Relaxed structures: Pt3Pd3Ge2Si

In Pt3Pd3Ge2Si, every Pt atom was replaced by Ru or Ir. Each began in the structure of Pt3Pd3Ge2Si, and the atoms and the lattice relaxed within its symmetry.

Pt3Pd3Ge2Si (Amm2), relaxed in r2SCAN (our DFT code):
{"group": "Amm2", "cell": {"a": 3.566, "b": 11.442, "c": 6.564}, "sites": [["Ge", "4d", 0, 0.17, 0.5004], ["Pd", "2b", 0.5, 0, 0.3826], ["Pd", "4d", 0, 0.1276, 0.1319], ["Pt", "2a", 0, 0, 0.7337], ["Pt", "4e", 0.5, 0.1957, 0.8133], ["Si", "2b", 0.5, 0, 0.9926]]}

Pt3Pd3Ge2Si (Amm2), relaxed in PBEsol (our DFT code):
{"group": "Amm2", "cell": {"a": 3.508, "b": 11.408, "c": 6.578}, "sites": [["Ge", "4d", 0, 0.1693, 0.4996], ["Pd", "2b", 0.5, 0, 0.3845], ["Pd", "4d", 0, 0.1285, 0.1322], ["Pt", "2a", 0, 0, 0.7347], ["Pt", "4e", 0.5, 0.1953, 0.8107], ["Si", "2b", 0.5, 0, 0.9957]]}

Pt3Pd3Ge2Si (Amm2), relaxed in OFR2 (VASP):
{"group": "Amm2", "cell": {"a": 3.545, "b": 11.406, "c": 6.558}, "sites": [["Ge", "4d", 0, 0.1698, 0.4999], ["Pd", "2b", 0.5, 0, 0.3831], ["Pd", "4d", 0, 0.1281, 0.1321], ["Pt", "2a", 0, 0, 0.7337], ["Pt", "4e", 0.5, 0.1954, 0.8124], ["Si", "2b", 0.5, 0, 0.9944]]}

Ru3Pd3Ge2Si (Amm2), unstable to distortion according to a learned potential, relaxed in PBEsol (our DFT code):
{"group": "Amm2", "cell": {"a": 3.743, "b": 11.236, "c": 6.072}, "sites": [["Ge", "4d", 0, 0.1709, 0.514], ["Pd", "2b", 0.5, 0, 0.398], ["Pd", "4d", 0, 0.1249, 0.1298], ["Ru", "2a", 0, 0, 0.7454], ["Ru", "4e", 0.5, 0.1973, 0.7947], ["Si", "2b", 0.5, 0, 0.9796]]}

Ru3Pd3Ge2Si (Amm2), unstable to distortion according to a learned potential, relaxed in OFR2 (VASP):
{"group": "Amm2", "cell": {"a": 3.758, "b": 11.297, "c": 6.059}, "sites": [["Ge", "4d", 0, 0.1714, 0.5157], ["Pd", "2b", 0.5, 0, 0.396], ["Pd", "4d", 0, 0.1248, 0.1309], ["Ru", "2a", 0, 0, 0.7449], ["Ru", "4e", 0.5, 0.1961, 0.7937], ["Si", "2b", 0.5, 0, 0.9785]]}

Ir3Pd3Ge2Si (Amm2), relaxed in PBEsol (our DFT code):
{"group": "Amm2", "cell": {"a": 3.666, "b": 11.266, "c": 6.289}, "sites": [["Ge", "4d", 0, 0.1701, 0.5088], ["Ir", "2a", 0, 0, 0.7497], ["Ir", "4e", 0.5, 0.1889, 0.7885], ["Pd", "2b", 0.5, 0, 0.3922], ["Pd", "4d", 0, 0.1275, 0.1364], ["Si", "2b", 0.5, 0, 0.9906]]}

Ir3Pd3Ge2Si (Amm2), relaxed in OFR2 (VASP):
{"group": "Amm2", "cell": {"a": 3.682, "b": 11.325, "c": 6.287}, "sites": [["Ge", "4d", 0, 0.1704, 0.5104], ["Ir", "2a", 0, 0, 0.75], ["Ir", "4e", 0.5, 0.1871, 0.7867], ["Pd", "2b", 0.5, 0, 0.3894], ["Pd", "4d", 0, 0.1279, 0.138], ["Si", "2b", 0.5, 0, 0.9905]]}
